Relaxed structures: Au6Ag15Zn11Ni

A second Ni atom was put on Zn sites at different distances from the first, in Ni-doped Au2Ag5Zn4. All runs used one cell of 33 atoms, in which the atoms and the lattice relaxed.

Au6Ag15Zn11Ni (Cm), relaxed in r2SCAN:
{"group": "Cm", "cell": {"a": 9.166, "b": 12.128, "c": 9.704, "beta": 101.93}, "sites": [["Ag", "2a", 0.0024, 0, 0.0072], ["Ag", "2a", 0.1406, 0.5, 0.4509], ["Ag", "2a", 0.2148, 0.5, 0.0891], ["Ag", "2a", 0.2848, 0, 0.9127], ["Ag", "2a", 0.359, 0, 0.5532], ["Ag", "4b", 0.1416, 0.1665, 0.4467], ["Ag", "4b", 0.2171, 0.1684, 0.0952], ["Ag", "4b", 0.2872, 0.3339, 0.9062], ["Ag", "4b", 0.3583, 0.3343, 0.5467], ["Ag", "4b", 0.499, 0.1654, 0.9996], ["Au", "2a", 0.0791, 0, 0.6495], ["Au", "2a", 0.4255, 0.5, 0.3466], ["Au", "4b", 0.0792, 0.3322, 0.6498], ["Au", "4b", 0.4192, 0.1668, 0.3543], ["Ni", "2a", 0.4527, 0, 0.1834], ["Zn", "2a", 0.0515, 0.5, 0.822], ["Zn", "2a", 0.2102, 0, 0.2738], ["Zn", "2a", 0.3101, 0.5, 0.7243], ["Zn", "4b", 0.055, 0.1659, 0.8242], ["Zn", "4b", 0.1763, 0.3413, 0.2687], ["Zn", "4b", 0.3086, 0.1668, 0.7235], ["Zn", "4b", 0.4433, 0.3306, 0.1786]]}

Au6Ag15Zn11Ni (Cm), relaxed in PBEsol:
{"group": "Cm", "cell": {"a": 9.102, "b": 12.022, "c": 9.6, "beta": 101.96}, "sites": [["Ag", "2a", 0.0016, 0, 0.006], ["Ag", "2a", 0.1403, 0.5, 0.45], ["Ag", "2a", 0.2156, 0.5, 0.0904], ["Ag", "2a", 0.2837, 0, 0.9119], ["Ag", "2a", 0.3599, 0, 0.5528], ["Ag", "4b", 0.1414, 0.1663, 0.4465], ["Ag", "4b", 0.2182, 0.1681, 0.0952], ["Ag", "4b", 0.2853, 0.3338, 0.9059], ["Ag", "4b", 0.3589, 0.3341, 0.548], ["Ag", "4b", 0.4989, 0.1655, 0], ["Au", "2a", 0.0801, 0, 0.648], ["Au", "2a", 0.4242, 0.5, 0.3492], ["Au", "4b", 0.0797, 0.3323, 0.6479], ["Au", "4b", 0.419, 0.1671, 0.355], ["Ni", "2a", 0.4518, 0, 0.1823], ["Zn", "2a", 0.0511, 0.5, 0.823], ["Zn", "2a", 0.208, 0, 0.2737], ["Zn", "2a", 0.3098, 0.5, 0.724], ["Zn", "4b", 0.0541, 0.1661, 0.8248], ["Zn", "4b", 0.1783, 0.3401, 0.2699], ["Zn", "4b", 0.3087, 0.1666, 0.7237], ["Zn", "4b", 0.4445, 0.3312, 0.1776]]}

Au6Ag15Zn10Ni2 (Cm), close pair, relaxed in r2SCAN:
{"group": "Cm", "cell": {"a": 9.131, "b": 11.894, "c": 9.875, "beta": 102.41}, "sites": [["Ag", "2a", 0.0029, 0, 0.0009], ["Ag", "2a", 0.1372, 0.5, 0.4485], ["Ag", "2a", 0.2169, 0.5, 0.0928], ["Ag", "2a", 0.2859, 0, 0.9114], ["Ag", "2a", 0.3573, 0, 0.5443], ["Ag", "4b", 0.0005, 0.3341, 0.0032], ["Ag", "4b", 0.1397, 0.1663, 0.4476], ["Ag", "4b", 0.2213, 0.1664, 0.0935], ["Ag", "4b", 0.2852, 0.3338, 0.9081], ["Ag", "4b", 0.359, 0.3339, 0.5487], ["Au", "2a", 0.0842, 0, 0.6508], ["Au", "2a", 0.418, 0.5, 0.3523], ["Au", "4b", 0.0816, 0.3335, 0.6488], ["Au", "4b", 0.4117, 0.1668, 0.3493], ["Ni", "2a", 0.1891, 0, 0.2684], ["Ni", "2a", 0.4473, 0, 0.1846], ["Zn", "2a", 0.0512, 0.5, 0.8221], ["Zn", "2a", 0.3114, 0.5, 0.7249], ["Zn", "4b", 0.0529, 0.1678, 0.8227], ["Zn", "4b", 0.1767, 0.3388, 0.2701], ["Zn", "4b", 0.311, 0.1657, 0.7244], ["Zn", "4b", 0.4598, 0.3386, 0.1831]]}

Au6Ag15Zn10Ni2 (Cm), close pair, relaxed in PBEsol:
{"group": "Cm", "cell": {"a": 9.066, "b": 11.796, "c": 9.763, "beta": 102.5}, "sites": [["Ag", "2a", 0.0025, 0, 0.0012], ["Ag", "2a", 0.1377, 0.5, 0.4474], ["Ag", "2a", 0.2174, 0.5, 0.0938], ["Ag", "2a", 0.2841, 0, 0.9108], ["Ag", "2a", 0.3581, 0, 0.5458], ["Ag", "4b", 0.1398, 0.1662, 0.4473], ["Ag", "4b", 0.222, 0.1666, 0.0941], ["Ag", "4b", 0.2833, 0.334, 0.9076], ["Ag", "4b", 0.3596, 0.3339, 0.5493], ["Ag", "4b", 0.5, 0.1658, 0.0028], ["Au", "2a", 0.0841, 0, 0.6489], ["Au", "2a", 0.419, 0.5, 0.3537], ["Au", "4b", 0.0818, 0.3334, 0.6464], ["Au", "4b", 0.4124, 0.1666, 0.3513], ["Ni", "2a", 0.1908, 0, 0.2695], ["Ni", "2a", 0.4464, 0, 0.1834], ["Zn", "2a", 0.0508, 0.5, 0.8228], ["Zn", "2a", 0.311, 0.5, 0.7246], ["Zn", "4b", 0.0525, 0.1678, 0.8236], ["Zn", "4b", 0.1784, 0.3378, 0.2708], ["Zn", "4b", 0.3109, 0.166, 0.7245], ["Zn", "4b", 0.4584, 0.3379, 0.1815]]}

Au6Ag15Zn10Ni2 (C2/m), middle pair, relaxed in r2SCAN:
{"group": "C2/m", "cell": {"a": 9.122, "b": 11.91, "c": 9.886, "beta": 102.52}, "sites": [["Ag", "2a", 0, 0, 0], ["Ag", "4g", 0, 0.3348, 0], ["Ag", "4i", 0.137, 0.5, 0.4489], ["Ag", "4i", 0.2147, 0.5, 0.0847], ["Ag", "8j", 0.1414, 0.1646, 0.4515], ["Ag", "8j", 0.218, 0.1669, 0.095], ["Au", "4i", 0.0792, 0, 0.6548], ["Au", "8j", 0.0844, 0.3302, 0.648], ["Ni", "4i", 0.0433, 0.5, 0.8155], ["Zn", "4i", 0.2075, 0, 0.2747], ["Zn", "8j", 0.0538, 0.1677, 0.8238], ["Zn", "8j", 0.1764, 0.3412, 0.269]]}

Au6Ag15Zn10Ni2 (C2/m), middle pair, relaxed in PBEsol:
{"group": "C2/m", "cell": {"a": 9.066, "b": 11.807, "c": 9.77, "beta": 102.58}, "sites": [["Ag", "2a", 0, 0, 0], ["Ag", "4g", 0, 0.3347, 0], ["Ag", "4i", 0.1366, 0.5, 0.4483], ["Ag", "4i", 0.2157, 0.5, 0.0868], ["Ag", "8j", 0.1414, 0.1647, 0.4505], ["Ag", "8j", 0.2196, 0.1666, 0.0951], ["Au", "4i", 0.0797, 0, 0.6518], ["Au", "8j", 0.0839, 0.3302, 0.6465], ["Ni", "4i", 0.0451, 0.5, 0.8171], ["Zn", "4i", 0.2058, 0, 0.2749], ["Zn", "8j", 0.053, 0.1673, 0.8245], ["Zn", "8j", 0.1783, 0.3399, 0.2701]]}

Au6Ag15Zn10Ni2 (P1), far pair, relaxed in r2SCAN:
33
Lattice="4.5616 5.9515 -0.0566 -4.5696 5.9574 0.0515 -2.0489 -0.0025 9.6681" pbc="T T T"
Ag -0.034 3.977 0.029
Ag -4.548 5.955 0.077
Ag 1.794 5.931 0.822
Ag -2.762 3.96 0.945
Ag -2.757 7.971 0.911
Zn -0.859 1.98 1.745
Zn -0.864 9.911 1.722
Ni -0.793 5.972 1.803
Zn 1.045 4.056 2.578
Zn 1.035 7.848 2.563
Zn -3.237 5.96 2.661
Au 3.125 5.933 3.329
Au -1.517 3.948 3.422
Au -1.502 7.975 3.428
Ag 0.37 1.979 4.299
Ag 0.336 5.952 4.327
Ag 0.359 9.927 4.386
Ag -2.419 1.981 5.309
Ag -2.42 5.941 5.349
Ag -2.411 9.941 5.344
Au -0.572 3.956 6.234
Au -5.139 5.984 6.349
Au -0.579 7.929 6.289
Zn 1.348 5.973 6.965
Zn -3.235 7.919 7.016
Ni -3.161 3.963 7.087
Zn -1.325 2.075 7.904
Zn -1.342 5.859 7.896
Zn -1.022 9.927 7.934
Ag 0.787 3.973 8.687
Ag 0.719 7.907 8.748
Ag -3.854 5.969 8.849
Ag -2.047 7.927 9.653

Au6Ag15Zn10Ni2 (P1), far pair, relaxed in PBEsol:
33
Lattice="4.5322 5.8977 -0.0539 -4.5401 5.9035 0.0489 -2.0313 -0.0024 9.5556" pbc="T T T"
Ag -0.028 3.94 0.022
Ag -4.521 5.898 0.071
Ag 1.787 5.882 0.827
Ag -2.728 3.927 0.934
Ag -2.729 7.893 0.907
Zn -0.844 1.959 1.712
Zn -0.848 9.825 1.696
Ni -0.798 5.918 1.763
Zn 1.044 7.791 2.545
Zn 1.058 4.005 2.557
Zn -3.233 5.905 2.633
Au 3.094 5.882 3.316
Au -1.499 3.913 3.393
Au -1.49 7.901 3.404
Ag 0.369 1.959 4.25
Ag 0.335 5.896 4.272
Ag 0.363 9.841 4.316
Ag -2.399 1.962 5.253
Ag -2.395 5.892 5.289
Ag -2.397 9.848 5.289
Au -0.575 3.919 6.154
Au -0.562 7.867 6.194
Au -5.095 5.921 6.251
Zn 1.341 5.916 6.884
Zn -3.208 7.85 6.935
Ni -3.16 3.928 6.987
Zn -1.303 2.04 7.828
Zn -1.316 5.822 7.819
Zn -1.043 9.837 7.854
Ag 0.764 3.938 8.589
Ag 0.709 7.835 8.64
Ag -3.831 5.915 8.732
Ag -2.03 7.861 9.543

Au2Ag5Zn4 (Cm), relaxed in r2SCAN:
{"group": "Cm", "cell": {"a": 9.128, "b": 12.282, "c": 9.665, "beta": 101.48}, "sites": [["Ag", "2a", 0.1418, 0.5, 0.449], ["Ag", "2a", 0.2144, 0.5, 0.0935], ["Ag", "2a", 0.2856, 0, 0.9065], ["Ag", "2a", 0.3582, 0, 0.551], ["Ag", "2a", 0.5, 0.5, 0], ["Ag", "4b", 0, 0.3333, 0], ["Ag", "4b", 0.1418, 0.1667, 0.449], ["Ag", "4b", 0.2144, 0.1667, 0.0936], ["Ag", "4b", 0.2856, 0.3333, 0.9065], ["Ag", "4b", 0.3582, 0.3334, 0.551], ["Au", "2a", 0.0774, 0, 0.6482], ["Au", "2a", 0.4226, 0.5, 0.3518], ["Au", "4b", 0.0773, 0.3333, 0.6482], ["Au", "4b", 0.4226, 0.1667, 0.3518], ["Zn", "2a", 0.0553, 0.5, 0.822], ["Zn", "2a", 0.1908, 0, 0.2754], ["Zn", "2a", 0.3092, 0.5, 0.7246], ["Zn", "2a", 0.4447, 0, 0.1781], ["Zn", "4b", 0.0553, 0.1667, 0.822], ["Zn", "4b", 0.1908, 0.3334, 0.2754], ["Zn", "4b", 0.3092, 0.1667, 0.7245], ["Zn", "4b", 0.4447, 0.3333, 0.178]]}

Au2Ag5Zn4 (Cm), relaxed in PBEsol:
{"group": "Cm", "cell": {"a": 9.075, "b": 12.156, "c": 9.575, "beta": 101.62}, "sites": [["Ag", "2a", 0, 0, 0.0001], ["Ag", "2a", 0.1413, 0.5, 0.4484], ["Ag", "2a", 0.2158, 0.5, 0.0939], ["Ag", "2a", 0.2841, 0, 0.9061], ["Ag", "2a", 0.3587, 0, 0.5516], ["Ag", "4b", 0, 0.3333, 0], ["Ag", "4b", 0.1413, 0.1667, 0.4484], ["Ag", "4b", 0.2159, 0.1667, 0.094], ["Ag", "4b", 0.2842, 0.3333, 0.906], ["Ag", "4b", 0.3587, 0.3334, 0.5516], ["Au", "2a", 0.0781, 0, 0.6466], ["Au", "2a", 0.4219, 0.5, 0.3533], ["Au", "4b", 0.078, 0.3333, 0.6466], ["Au", "4b", 0.4219, 0.1667, 0.3534], ["Zn", "2a", 0.0545, 0.5, 0.8228], ["Zn", "2a", 0.1911, 0, 0.2756], ["Zn", "2a", 0.309, 0.5, 0.7245], ["Zn", "2a", 0.4455, 0, 0.1771], ["Zn", "4b", 0.0545, 0.1666, 0.8229], ["Zn", "4b", 0.191, 0.3334, 0.2756], ["Zn", "4b", 0.3089, 0.1667, 0.7244], ["Zn", "4b", 0.4455, 0.3333, 0.1771]]}
